MoWO6 (P-1)

MoWO6 was derived from WO3 (P-1) by replacing 50% of the W by Mo in an ordered pattern.

Method
We optimised the atoms and lattice with plane-wave PBEsol in Quantum ESPRESSO, keeping the symmetry. We then ran the hybrid B3LYP (VASP) on the result. For comparison we relaxed it with the machine-learned potential PET-OMat-S.

Computing times, on virtual CPUs of a shared server
Method | k-points | One run
PBEsol (Quantum ESPRESSO) | 5×5×3 | 3.1 min on 16 CPUs
B3LYP (VASP) | 3×3×2 | not given
PET-OMat-S | n/a | under 1 s on 1 CPU
One run is the wall time to compute the 16-atom cell from scratch, at fixed geometry with those k-points, plus any analysis of its bands, orbitals and charges, which differs between methods.

Spin-orbit coupling is left out of the properties listed below, though the crystal holds W.

Structure
data_MoWO6
_symmetry_space_group_name_H-M 'P-1'
_symmetry_Int_Tables_number 2
_cell_length_a 5.218
_cell_length_b 5.29
_cell_length_c 7.749
_cell_angle_alpha 88.87
_cell_angle_beta 89.8
_cell_angle_gamma 89.86
loop_
_atom_site_label
_atom_site_fract_x
_atom_site_fract_y
_atom_site_fract_z
O1 0.1946 0.2484 0.5065
O2 0.3022 0.2472 0.0056
O3 0.9668 0.0366 0.221
O4 0.5305 0.4704 0.2765
O5 0.0292 0.5289 0.2212
O6 0.5335 0.0383 0.7227
W1 0.2715 0.2461 0.2862
Mo1 0.2277 0.244 0.7868

Properties
Property | Method and value
Band gap (eV) | PBEsol gives 1.67, B3LYP gives 3.23
Formation energy (eV/atom) | PBEsol gives −2.095
Volume per atom (Å³) | PBEsol gives 13.37, PET-OMat-S gives 14.03
Bulk modulus (GPa) | PET-OMat-S gives 47

In PBEsol the valence edge is mainly O p; the conduction edge is mainly Mo d and W d. mBJ in the program VASP has no result, as it failed a test of convergence.

Stability
At 0 K, PET-OMat-S finds no imaginary vibration in a supercell of 64 atoms. Its PBEsol energy of mixing from WO3 and MoO3 in the P21/c structure is +6 meV/atom.